Relaxed structures: Ga4AlP4Sb

Films of Ga4AlP4Sb with (010) faces were cut to different thicknesses. Each has the bulk's composition, and bare surfaces. Indices refer to the conventional cell of the ordered crystal (Cm). The in-plane lattice was held at the bulk's, and all atoms relaxed.

Ga4AlP4Sb (Cm), relaxed in HSE06:
{"group": "Cm", "cell": {"a": 13.115, "b": 3.959, "c": 9.705, "beta": 119.53}, "sites": [["Al", "2a", 0.3045, 0.5, 0.224], ["Ga", "2a", 0.0159, 0, 0.0031], ["Ga", "2a", 0.0969, 0.5, 0.3947], ["Ga", "2a", 0.1852, 0, 0.7731], ["Ga", "2a", 0.3973, 0, 0.6045], ["P", "2a", 0.1049, 0.5, 0.1543], ["P", "2a", 0.195, 0, 0.5369], ["P", "2a", 0.4034, 0, 0.3626], ["P", "2a", 0.4961, 0.5, 0.746], ["Sb", "2a", 0.3008, 0.5, 0.9507]]}

The (010) surface of Ga4AlP4Sb (Cm), 3.9 Å film, relaxed in HSE06:
20
Lattice="11.8484 0.01 0 -2.6448 9.3353 0 0 0 14.9707" pbc="T T F"
Sb 6.343 6.123 5.798
P 10.419 0.619 6.346
P 4.961 2.324 6.38
P -0.141 4.309 6.474
P 1.077 8.003 6.48
Al 6.137 8.455 7.035
Ga 4.706 4.526 7.102
Ga 10.14 2.762 7.227
Ga -0.464 6.463 7.307
Ga 3.501 0.807 7.388
Ga 8.103 5.48 7.583
Ga 6.783 1.801 7.664
Ga 2.893 7.425 7.743
Al 1.535 3.782 7.935
Ga -2.541 9.189 7.869
P 8.324 3.341 8.49
P 4.461 8.982 8.497
P 3.173 5.282 8.625
P 9.563 6.997 8.591
Sb 1.741 1.451 9.172

The (010) surface of Ga4AlP4Sb (Cm), 3.9 Å film, relaxed in PBEsol:
20
Lattice="11.8109 0.0027 0 -2.6422 9.2958 0 0 0 14.9707" pbc="T T F"
Sb 6.305 6.089 5.808
P 10.375 0.615 6.329
P 4.945 2.313 6.39
P -0.154 4.296 6.437
P 1.075 7.969 6.468
Ga 4.692 4.502 7.136
Al 6.115 8.409 7.072
Ga 10.111 2.747 7.231
Ga -0.458 6.433 7.304
Ga 3.497 0.795 7.403
Ga 8.081 5.444 7.568
Ga 6.769 1.786 7.666
Ga 2.884 7.394 7.74
Ga -2.534 9.149 7.835
Al 1.53 3.76 7.899
P 8.302 3.322 8.502
P 4.43 8.945 8.534
P 3.149 5.262 8.642
P 9.53 6.962 8.581
Sb 1.721 1.44 9.163

The (010) surface of Ga4AlP4Sb (Cm), 3.9 Å film, relaxed in r2SCAN:
20
Lattice="11.8487 -0.0019 0 -2.6543 9.318 0 0 0 14.9707" pbc="T T F"
Sb 6.336 6.1 5.793
P 10.425 0.612 6.357
P 4.955 2.312 6.396
P -0.148 4.302 6.483
P 1.066 7.986 6.497
Al 6.131 8.431 7.033
Ga 4.705 4.512 7.103
Ga 10.137 2.749 7.229
Ga -0.471 6.448 7.312
Ga 3.5 0.8 7.401
Ga 8.097 5.458 7.57
Ga 6.781 1.788 7.659
Ga 2.886 7.409 7.741
Al 1.533 3.773 7.937
Ga -2.547 9.172 7.867
P 8.317 3.326 8.474
P 4.45 8.96 8.488
P 3.173 5.272 8.614
P 9.552 6.971 8.575
Sb 1.739 1.442 9.177

The (010) surface of Ga4AlP4Sb (Cm), 5.9 Å film, relaxed in HSE06:
30
Lattice="11.8484 0.01 0 -2.6448 9.3353 0 0 0 16.9413" pbc="T T F"
Sb 6.617 6.064 6.034
P 10.462 0.568 6.332
P 5.335 2.278 6.34
P -0.08 4.293 6.359
P 1.383 7.819 6.352
Ga 3.66 0.735 6.798
Ga 4.703 4.471 6.836
Al 6.046 8.506 6.837
Ga 10.063 2.796 6.898
Ga -0.489 6.522 6.899
Ga 11.45 0.015 8.471
Sb 1.78 1.455 8.471
Ga 6.41 1.945 8.471
P 8.385 3.331 8.471
Al 1.02 3.99 8.471
P 3.113 5.159 8.471
Ga 7.751 5.644 8.471
P 9.66 7.092 8.471
Ga 2.502 7.483 8.471
P 4.415 8.969 8.471
Ga 10.063 2.796 10.043
Ga -0.489 6.522 10.043
Ga 3.66 0.735 10.143
Ga 4.703 4.471 10.105
Al 6.046 8.506 10.104
P 10.462 0.568 10.609
P 5.335 2.278 10.601
P -0.08 4.293 10.582
P 1.383 7.819 10.589
Sb 6.617 6.064 10.907

The (010) surface of Ga4AlP4Sb (Cm), 5.9 Å film, relaxed in PBEsol:
30
Lattice="11.8109 0.0027 0 -2.6422 9.2958 0 0 0 16.9413" pbc="T T F"
Sb 6.607 6.022 6.039
P 10.447 0.562 6.322
P 5.325 2.265 6.337
P -0.088 4.28 6.346
P 1.383 7.775 6.351
Ga 3.66 0.723 6.822
Ga 10.033 2.775 6.915
Ga 4.691 4.447 6.858
Ga -0.492 6.497 6.92
Al 6.031 8.462 6.856
Ga 11.384 0.008 8.471
Sb 1.761 1.449 8.471
Ga 6.374 1.941 8.471
P 8.35 3.307 8.471
Al 0.984 3.99 8.471
P 3.092 5.139 8.471
Ga 7.711 5.609 8.471
P 9.608 7.059 8.471
Ga 2.48 7.453 8.471
P 4.382 8.936 8.471
Ga 10.033 2.775 10.027
Ga -0.492 6.497 10.021
Ga 3.66 0.723 10.12
Ga 4.691 4.447 10.084
Al 6.031 8.462 10.085
P 10.447 0.562 10.62
P 5.325 2.265 10.604
P -0.088 4.28 10.596
P 1.383 7.775 10.59
Sb 6.607 6.022 10.902

The (010) surface of Ga4AlP4Sb (Cm), 5.9 Å film, relaxed in r2SCAN:
30
Lattice="11.8487 -0.0019 0 -2.6543 9.318 0 0 0 16.9413" pbc="T T F"
Sb 6.612 6.039 6.033
P 10.463 0.565 6.336
P 5.333 2.265 6.346
P -0.095 4.289 6.362
P 1.374 7.798 6.359
Ga 3.666 0.724 6.804
Ga 4.701 4.453 6.84
Al 6.037 8.484 6.831
Ga 10.057 2.783 6.903
Ga -0.498 6.51 6.906
Ga 11.449 0.007 8.471
Sb 1.783 1.448 8.471
Ga 6.411 1.931 8.471
P 8.38 3.315 8.471
Al 1.014 3.984 8.471
P 3.113 5.144 8.471
Ga 7.745 5.621 8.471
P 9.648 7.07 8.471
Ga 2.5 7.464 8.471
P 4.41 8.944 8.471
Ga 10.057 2.783 10.038
Ga -0.498 6.51 10.036
Ga 3.666 0.724 10.137
Ga 4.701 4.453 10.102
Al 6.037 8.484 10.11
P 10.463 0.565 10.606
P 5.333 2.265 10.595
P -0.095 4.289 10.58
P 1.374 7.798 10.583
Sb 6.612 6.039 10.908

The (010) surface of Ga4AlP4Sb (Cm), 7.9 Å film, relaxed in HSE06:
40
Lattice="11.8484 0.01 0 -2.6448 9.3353 0 0 0 18.912" pbc="T T F"
Sb 6.59 6.071 5.967
P 10.475 0.535 6.344
P -0.094 4.281 6.33
P 1.414 7.829 6.329
P 5.34 2.303 6.357
Ga 3.703 0.728 6.86
Ga 4.745 4.487 6.943
Ga 10.127 2.745 7.011
Ga -0.411 6.503 6.969
Al 6.096 8.471 6.965
Al 1.102 3.957 8.33
Ga 7.897 5.575 8.251
Ga 6.463 1.942 8.411
Ga 2.556 7.505 8.389
Ga 8.921 9.281 8.371
Sb 1.845 1.44 8.492
P 8.461 3.28 8.542
P 3.129 5.177 8.507
P 9.751 7.045 8.49
P 4.453 8.976 8.553
P 10.375 0.514 10.405
P 5.149 2.372 10.422
P -0.149 4.303 10.359
Sb 6.447 6.113 10.42
P 1.214 7.943 10.37
Ga 9.802 2.842 10.523
Ga 4.319 4.608 10.541
Ga -0.783 6.604 10.501
Al 5.703 8.63 10.582
Ga 3.295 0.902 10.661
Ga 6.836 1.84 11.943
Al 1.495 3.799 11.947
Ga 2.88 7.407 11.901
Ga -2.502 9.149 11.969
Ga 8.305 5.401 12.052
P 8.66 3.166 12.583
P 3.228 5.198 12.568
P -1.907 6.966 12.555
P 4.508 8.953 12.582
Sb 1.988 1.399 12.945

The (010) surface of Ga4AlP4Sb (Cm), 7.9 Å film, relaxed in PBEsol:
40
Lattice="11.8109 0.0027 0 -2.6422 9.2958 0 0 0 18.912" pbc="T T F"
Sb 6.58 6.031 5.983
P 10.456 0.529 6.344
P -0.11 4.266 6.312
P 1.417 7.783 6.336
P 5.33 2.29 6.364
Ga 3.704 0.713 6.886
Ga 10.096 2.725 7.032
Ga 4.739 4.462 6.973
Ga -0.41 6.475 6.992
Al 6.084 8.426 7.003
Al 1.078 3.95 8.319
Ga 7.869 5.541 8.265
Ga 6.433 1.936 8.422
Ga 2.54 7.471 8.401
Ga 8.873 9.234 8.378
Sb 1.833 1.434 8.492
P 3.111 5.156 8.511
P 9.709 7.012 8.496
P 8.426 3.257 8.551
P 4.419 8.942 8.567
P -0.165 4.293 10.345
P 10.338 0.509 10.401
P 5.124 2.362 10.416
Sb 6.417 6.084 10.419
P 1.2 7.904 10.361
Ga 9.766 2.825 10.511
Ga 4.289 4.585 10.534
Ga -0.794 6.583 10.49
Ga 3.284 0.892 10.647
Al 5.662 8.6 10.593
Ga 6.816 1.829 11.92
Al 1.5 3.776 11.909
Ga 2.87 7.371 11.879
Ga -2.488 9.108 11.939
Ga 8.288 5.362 12.026
P -1.897 6.937 12.548
P 8.643 3.136 12.576
P 3.229 5.175 12.568
P 4.475 8.916 12.6
Sb 1.996 1.382 12.928

The (010) surface of Ga4AlP4Sb (Cm), 7.9 Å film, relaxed in r2SCAN:
40
Lattice="11.8487 -0.0019 0 -2.6543 9.318 0 0 0 18.912" pbc="T T F"
Sb 6.59 6.046 5.977
P -0.11 4.276 6.334
P 1.408 7.806 6.341
P 10.477 0.532 6.355
P 5.34 2.29 6.372
Ga 3.709 0.716 6.864
Ga 4.743 4.47 6.946
Ga 10.118 2.733 7.015
Ga -0.421 6.491 6.972
Al 6.084 8.451 6.959
Al 1.096 3.951 8.328
Ga 7.892 5.553 8.265
Ga 6.462 1.931 8.422
Ga 2.551 7.485 8.396
Ga 8.91 9.253 8.377
Sb 1.846 1.433 8.479
P 8.457 3.264 8.543
P 3.128 5.163 8.502
P 9.742 7.021 8.486
P 4.444 8.953 8.552
P 10.379 0.503 10.41
P 5.144 2.363 10.426
P -0.153 4.295 10.36
Sb 6.443 6.092 10.433
P 1.205 7.924 10.369
Ga 9.802 2.825 10.516
Ga 4.313 4.595 10.535
Ga -0.79 6.591 10.49
Ga 3.294 0.895 10.647
Al 5.693 8.609 10.584
Ga 6.83 1.831 11.94
Ga 2.867 7.393 11.897
Al 1.487 3.793 11.953
Ga 8.306 5.374 12.048
Ga -2.508 9.13 11.966
P -1.911 6.95 12.54
P 8.659 3.146 12.571
P 3.226 5.192 12.557
P 4.488 8.934 12.578
Sb 1.993 1.387 12.935
